Relaxed structures: TiSnSe4

In TiSnSe4, one Sn atom in 8 was replaced by Ga or Hf. All runs used one cell of 48 atoms, in which the atoms and the lattice relaxed.

TiSnSe4 (P-3m1), relaxed in r2SCAN+D3(BJ):
{"group": "P-3m1", "cell": {"a": 3.698, "c": 24.522}, "sites": [["Se", "2d", "1/3", "2/3", 0.0607], ["Se", "2d", "1/3", "2/3", 0.304], ["Se", "2d", "1/3", "2/3", 0.5643], ["Se", "2d", "1/3", "2/3", 0.8207], ["Sn", "2c", 0, 0, 0.3699], ["Ti", "2c", 0, 0, 0.12]]}

TiSnSe4 (P-3m1), relaxed in rVV10:
{"group": "P-3m1", "cell": {"a": 3.772, "c": 24.233}, "sites": [["Se", "2d", "1/3", "2/3", 0.0596], ["Se", "2d", "1/3", "2/3", 0.3015], ["Se", "2d", "1/3", "2/3", 0.5615], ["Se", "2d", "1/3", "2/3", 0.8192], ["Sn", "2c", 0, 0, 0.37], ["Ti", "2c", 0, 0, 0.1203]]}

TiSnSe4 (P-3m1), relaxed in HSE06+D3(BJ):
{"group": "P-3m1", "cell": {"a": 3.65, "c": 23.639}, "sites": [["Se", "2d", "1/3", "2/3", 0.1819], ["Se", "2d", "1/3", "2/3", 0.4384], ["Se", "2d", "1/3", "2/3", 0.6977], ["Se", "2d", "1/3", "2/3", 0.9409], ["Sn", "2c", 0, 0, 0.3703], ["Ti", "2c", 0, 0, 0.1204]]}

Ga substituting for Sn in TiSnSe4 (P-3m1), 1 in 8, relaxed in r2SCAN+D3(BJ):
{"group": "P3m1", "cell": {"a": 7.36, "c": 24.374}, "sites": [["Ga", "1a", 0, 0, 0.6307], ["Se", "1b", "1/3", "2/3", 0.0596], ["Se", "1b", "1/3", "2/3", 0.304], ["Se", "1b", "1/3", "2/3", 0.5636], ["Se", "1b", "1/3", "2/3", 0.8192], ["Se", "1c", "2/3", "1/3", 0.1794], ["Se", "1c", "2/3", "1/3", 0.4371], ["Se", "1c", "2/3", "1/3", 0.698], ["Se", "1c", "2/3", "1/3", 0.939], ["Se", "3d", 0.1619, 0.3238, 0.6955], ["Se", "3d", 0.1665, 0.333, 0.4369], ["Se", "3d", 0.1667, 0.3333, 0.1795], ["Se", "3d", 0.1667, 0.3334, 0.9392], ["Se", "3d", 0.3238, 0.1619, 0.5663], ["Se", "3d", 0.3331, 0.1665, 0.8194], ["Se", "3d", 0.3334, 0.1667, 0.0596], ["Se", "3d", 0.3335, 0.1668, 0.3039], ["Sn", "1a", 0, 0, 0.3704], ["Sn", "3d", 0, 0.5, 0.6308], ["Sn", "3d", 0.5001, 0.0002, 0.3706], ["Ti", "1a", 0, 0, 0.1196], ["Ti", "1a", 0, 0, 0.879], ["Ti", "3d", 0, 0.5, 0.1197], ["Ti", "3d", 0.0004, 0.5002, 0.8789]]}

Ga substituting for Sn in TiSnSe4 (P-3m1), 1 in 8, relaxed in rVV10:
{"group": "P3m1", "cell": {"a": 7.507, "c": 24.152}, "sites": [["Ga", "1a", 0, 0, 0.6302], ["Se", "1b", "1/3", "2/3", 0.0589], ["Se", "1b", "1/3", "2/3", 0.3023], ["Se", "1b", "1/3", "2/3", 0.5606], ["Se", "1b", "1/3", "2/3", 0.8173], ["Se", "1c", "2/3", "1/3", 0.1811], ["Se", "1c", "2/3", "1/3", 0.4405], ["Se", "1c", "2/3", "1/3", 0.6997], ["Se", "1c", "2/3", "1/3", 0.9396], ["Se", "3d", 0.1616, 0.3232, 0.6971], ["Se", "3d", 0.1663, 0.3326, 0.4401], ["Se", "3d", 0.1667, 0.3333, 0.1811], ["Se", "3d", 0.1667, 0.3334, 0.9398], ["Se", "3d", 0.3232, 0.1616, 0.5633], ["Se", "3d", 0.333, 0.1665, 0.8177], ["Se", "3d", 0.3333, 0.1667, 0.0589], ["Se", "3d", 0.3338, 0.1669, 0.302], ["Sn", "1a", 0, 0, 0.3708], ["Sn", "3d", 0, 0.5, 0.6302], ["Sn", "3d", 0.5002, 0.0004, 0.3714], ["Ti", "1a", 0, 0, 0.1202], ["Ti", "1a", 0, 0, 0.8784], ["Ti", "3d", 0, 0.5, 0.1202], ["Ti", "3d", 0.0007, 0.5003, 0.8784]]}

Hf substituting for Sn in TiSnSe4 (P-3m1), 1 in 8, relaxed in r2SCAN+D3(BJ):
{"group": "P3m1", "cell": {"a": 7.388, "c": 24.53}, "sites": [["Hf", "1a", 0, 0, 0.6298], ["Se", "1b", "1/3", "2/3", 0.0606], ["Se", "1b", "1/3", "2/3", 0.304], ["Se", "1b", "1/3", "2/3", 0.5648], ["Se", "1b", "1/3", "2/3", 0.8213], ["Se", "1c", "2/3", "1/3", 0.1793], ["Se", "1c", "2/3", "1/3", 0.4355], ["Se", "1c", "2/3", "1/3", 0.6955], ["Se", "1c", "2/3", "1/3", 0.9396], ["Se", "3d", 0.1647, 0.3294, 0.6963], ["Se", "3d", 0.1666, 0.3333, 0.1794], ["Se", "3d", 0.1667, 0.3333, 0.9394], ["Se", "3d", 0.1667, 0.3334, 0.4358], ["Se", "3d", 0.3303, 0.1651, 0.5639], ["Se", "3d", 0.333, 0.1665, 0.3039], ["Se", "3d", 0.333, 0.1665, 0.8206], ["Se", "3d", 0.3334, 0.1667, 0.0607], ["Sn", "1a", 0, 0, 0.3699], ["Sn", "3d", 0.0001, 0.5001, 0.6302], ["Sn", "3d", 0.5001, 0.0003, 0.3698], ["Ti", "1a", 0, 0, 0.1194], ["Ti", "1a", 0, 0, 0.8816], ["Ti", "3d", 0.0006, 0.5003, 0.1201], ["Ti", "3d", 0.5008, 0.0015, 0.8795]]}

Hf substituting for Sn in TiSnSe4 (P-3m1), 1 in 8, relaxed in rVV10:
{"group": "P3m1", "cell": {"a": 7.532, "c": 24.251}, "sites": [["Hf", "1a", 0, 0, 0.6279], ["Se", "1b", "1/3", "2/3", 0.0594], ["Se", "1b", "1/3", "2/3", 0.3015], ["Se", "1b", "1/3", "2/3", 0.5621], ["Se", "1b", "1/3", "2/3", 0.8198], ["Se", "1c", "2/3", "1/3", 0.1808], ["Se", "1c", "2/3", "1/3", 0.438], ["Se", "1c", "2/3", "1/3", 0.6987], ["Se", "1c", "2/3", "1/3", 0.9407], ["Se", "3d", 0.1618, 0.3236, 0.6985], ["Se", "3d", 0.1667, 0.3333, 0.9405], ["Se", "3d", 0.1667, 0.3334, 0.1808], ["Se", "3d", 0.1668, 0.3336, 0.4386], ["Se", "3d", 0.3286, 0.1643, 0.5614], ["Se", "3d", 0.3326, 0.1663, 0.3013], ["Se", "3d", 0.3331, 0.1665, 0.8191], ["Se", "3d", 0.3334, 0.1667, 0.0595], ["Sn", "1a", 0, 0, 0.3702], ["Sn", "3d", 0.0009, 0.5004, 0.6308], ["Sn", "3d", 0.5002, 0.0005, 0.3699], ["Ti", "1a", 0, 0, 0.12], ["Ti", "1a", 0, 0, 0.8813], ["Ti", "3d", 0.0003, 0.5002, 0.1204], ["Ti", "3d", 0.5007, 0.0015, 0.8791]]}

Hf substituting for Sn in TiSnSe4 (P-3m1), 1 in 8, relaxed in HSE06+D3(BJ):
{"group": "P3m1", "cell": {"a": 7.293, "c": 23.669}, "sites": [["Hf", "1a", 0, 0, 0.6293], ["Se", "1b", "1/3", "2/3", 0.0592], ["Se", "1b", "1/3", "2/3", 0.3024], ["Se", "1b", "1/3", "2/3", 0.5622], ["Se", "1b", "1/3", "2/3", 0.8191], ["Se", "1c", "2/3", "1/3", 0.182], ["Se", "1c", "2/3", "1/3", 0.4379], ["Se", "1c", "2/3", "1/3", 0.6968], ["Se", "1c", "2/3", "1/3", 0.9413], ["Se", "3d", 0.1654, 0.3308, 0.6982], ["Se", "3d", 0.1666, 0.3331, 0.9408], ["Se", "3d", 0.1666, 0.3333, 0.1819], ["Se", "3d", 0.1669, 0.3338, 0.4385], ["Se", "3d", 0.3314, 0.1657, 0.5607], ["Se", "3d", 0.3326, 0.1663, 0.3023], ["Se", "3d", 0.333, 0.1665, 0.8181], ["Se", "3d", 0.3335, 0.1667, 0.0593], ["Sn", "1a", 0, 0, 0.3705], ["Sn", "3d", 0.0001, 0.5, 0.6296], ["Sn", "3d", 0.5002, 0.0004, 0.3702], ["Ti", "1a", 0, 0, 0.1204], ["Ti", "1a", 0, 0, 0.8811], ["Ti", "3d", 0.5, 0.0001, 0.1205], ["Ti", "3d", 0.5007, 0.0013, 0.8792]]}
